Relaxed structures: In3Ga3SSe5

In In3Ga3SSe5, every In atom was replaced by Li, Au or Tl. Each began in the structure of In3Ga3SSe5, and the atoms and the lattice relaxed within its symmetry.

Li3Ga3SSe5 (Cm), unstable to distortion according to a learned potential, relaxed in rVV10:
{"group": "Cm", "cell": {"a": 14.332, "b": 3.803, "c": 11.804, "beta": 120.57}, "sites": [["Ga", "2a", 0.0535, 0, 0.0433], ["Ga", "2a", 0.3601, 0.5, 0.9957], ["Ga", "2a", 0.3614, 0, 0.3118], ["Li", "2a", 0.1441, 0.5, 0.4054], ["Li", "2a", 0.1819, 0, 0.6334], ["Li", "2a", 0.4386, 0, 0.6836], ["S", "2a", 0.3999, 0.5, 0.2207], ["Se", "2a", 0.0181, 0.5, 0.5314], ["Se", "2a", 0.0804, 0.5, 0.9347], ["Se", "2a", 0.1804, 0, 0.2834], ["Se", "2a", 0.2439, 0, 0.8794], ["Se", "2a", 0.307, 0.5, 0.635]]}

Au3Ga3SSe5 (Cm), unstable to distortion according to a learned potential, relaxed in rVV10:
{"group": "Cm", "cell": {"a": 15.866, "b": 3.829, "c": 12.79, "beta": 127.55}, "sites": [["Au", "2a", 0.0805, 0.5, 0.7054], ["Au", "2a", 0.1085, 0.5, 0.3303], ["Au", "2a", 0.3684, 0, 0.692], ["Ga", "2a", 0.15, 0, 0.0374], ["Ga", "2a", 0.3721, 0.5, 0.395], ["Ga", "2a", 0.4817, 0.5, 0.0109], ["S", "2a", 0.3211, 0, 0.2624], ["Se", "2a", 0.0662, 0, 0.561], ["Se", "2a", 0.1965, 0.5, 0.9565], ["Se", "2a", 0.2996, 0.5, 0.5188], ["Se", "2a", 0.3616, 0, 0.882], ["Se", "2a", 0.4823, 0.5, 0.206]]}

Tl3Ga3SSe5 (Cm), relaxed in rVV10:
{"group": "Cm", "cell": {"a": 16.709, "b": 3.973, "c": 12.246, "beta": 122.51}, "sites": [["Ga", "2a", 0.0004, 0, 0.0085], ["Ga", "2a", 0.0026, 0.5, 0.3734], ["Ga", "2a", 0.3658, 0.5, 0.0457], ["S", "2a", 0.408, 0.5, 0.2706], ["Se", "2a", 0.0138, 0.5, 0.8897], ["Se", "2a", 0.045, 0.5, 0.6004], ["Se", "2a", 0.1666, 0, 0.1915], ["Se", "2a", 0.2532, 0, 0.9702], ["Se", "2a", 0.3428, 0.5, 0.5114], ["Tl", "2a", 0.146, 0.5, 0.333], ["Tl", "2a", 0.1851, 0, 0.7021], ["Tl", "2a", 0.3402, 0, 0.6612]]}

Au3Ga3SSe5 (Cm), held on the lattice of In3Ga3SSe5, relaxed in r2SCAN+D3(BJ):
{"group": "Cm", "cell": {"a": 16.788, "b": 3.846, "c": 12.051, "beta": 124.62}, "sites": [["Au", "2a", 0.1509, 0, 0.7338], ["Au", "2a", 0.1949, 0.5, 0.2922], ["Au", "2a", 0.311, 0, 0.6735], ["Ga", "2a", 0.0089, 0, 0.9914], ["Ga", "2a", 0.0421, 0.5, 0.4146], ["Ga", "2a", 0.3952, 0.5, 0.0556], ["S", "2a", 0.4589, 0.5, 0.292], ["Se", "2a", 0.0378, 0.5, 0.609], ["Se", "2a", 0.1843, 0, 0.157], ["Se", "2a", 0.2138, 0.5, 0.5065], ["Se", "2a", 0.2852, 0, 0.9815], ["Se", "2a", 0.4864, 0, 0.8508]]}

Au3Ga3SSe5 (Cm), held on the lattice of In3Ga3SSe5, relaxed in rVV10:
{"group": "Cm", "cell": {"a": 16.655, "b": 3.937, "c": 12.165, "beta": 123.51}, "sites": [["Au", "2a", 0.148, 0, 0.7303], ["Au", "2a", 0.2016, 0.5, 0.2947], ["Au", "2a", 0.3115, 0, 0.6765], ["Ga", "2a", 0.0127, 0, 0.9928], ["Ga", "2a", 0.0389, 0.5, 0.4126], ["Ga", "2a", 0.3943, 0.5, 0.0568], ["S", "2a", 0.4534, 0.5, 0.291], ["Se", "2a", 0.0317, 0.5, 0.6072], ["Se", "2a", 0.1912, 0, 0.1586], ["Se", "2a", 0.2153, 0.5, 0.5072], ["Se", "2a", 0.2807, 0, 0.9789], ["Se", "2a", 0.49, 0, 0.8512]]}
